Relaxed structures: SrRh4P3

One point defect at a time was put into SrRh4P3: Sr vacancy; Rh vacancy. The perfect cell has 32 atoms. Its lattice was held, and the atoms relaxed.

A neutral Sr vacancy in SrRh4P3 (P4/mmm), 32-atom cell, relaxed in r2SCAN:
{"group": "I4/mmm", "cell": {"a": 7.838, "c": 17.333}, "sites": [["P", "4d", 0, 0.5, 0.25], ["P", "4e", 0, 0, 0.2493], ["P", "16m", 0.2493, 0.2493, 0.0973], ["Rh", "16n", 0, 0.2493, 0.3316], ["Rh", "16n", 0, 0.2509, 0.1685], ["Sr", "2b", 0, 0, 0.5], ["Sr", "4c", 0, 0.5, 0]]}

A neutral Sr vacancy in SrRh4P3 (P4/mmm), 32-atom cell, relaxed in PBEsol:
{"group": "I4/mmm", "cell": {"a": 7.811, "c": 16.947}, "sites": [["P", "4d", 0, 0.5, 0.25], ["P", "4e", 0, 0, 0.2497], ["P", "16m", 0.2487, 0.2487, 0.0942], ["Rh", "16n", 0, 0.2494, 0.3332], ["Rh", "16n", 0, 0.2507, 0.1674], ["Sr", "2b", 0, 0, 0.5], ["Sr", "4c", 0, 0.5, 0]]}

A neutral Rh vacancy in SrRh4P3 (P4/mmm), 32-atom cell, relaxed in r2SCAN:
{"group": "Imm2", "cell": {"a": 7.838, "b": 7.838, "c": 17.333}, "sites": [["P", "4c", 0.2482, 0, 0.9986], ["P", "4c", 0.2491, 0, 0.4993], ["P", "4d", 0, 0.2478, 0.1536], ["P", "4d", 0, 0.2529, 0.8482], ["P", "4d", 0, 0.253, 0.6503], ["P", "4d", 0, 0.2613, 0.3511], ["Rh", "2a", 0, 0, 0.0795], ["Rh", "2a", 0, 0, 0.4147], ["Rh", "2a", 0, 0, 0.5806], ["Rh", "2a", 0, 0, 0.9169], ["Rh", "2b", 0, 0.5, 0.0832], ["Rh", "2b", 0, 0.5, 0.5763], ["Rh", "2b", 0, 0.5, 0.9219], ["Rh", "8e", 0.2486, 0.2525, 0.4196], ["Rh", "8e", 0.2495, 0.2499, 0.0813], ["Sr", "4c", 0.2483, 0.5, 0.2511], ["Sr", "4c", 0.2499, 0, 0.2508]]}

A neutral Rh vacancy in SrRh4P3 (P4/mmm), 32-atom cell, relaxed in PBEsol:
{"group": "Imm2", "cell": {"a": 7.811, "b": 7.811, "c": 16.947}, "sites": [["P", "4c", 0.2488, 0, 0.4994], ["P", "4c", 0.25, 0.5, 0.4979], ["P", "4d", 0, 0.2474, 0.1562], ["P", "4d", 0, 0.2529, 0.8451], ["P", "4d", 0, 0.2531, 0.6532], ["P", "4d", 0, 0.265, 0.3496], ["Rh", "2a", 0, 0, 0.08], ["Rh", "2a", 0, 0, 0.4133], ["Rh", "2a", 0, 0, 0.5822], ["Rh", "2a", 0, 0, 0.9154], ["Rh", "2b", 0, 0.5, 0.0841], ["Rh", "2b", 0, 0.5, 0.5777], ["Rh", "2b", 0, 0.5, 0.9203], ["Rh", "8e", 0.2496, 0.2499, 0.0824], ["Rh", "8e", 0.2496, 0.2517, 0.4185], ["Sr", "4c", 0.2476, 0.5, 0.2509], ["Sr", "4c", 0.249, 0, 0.2507]]}
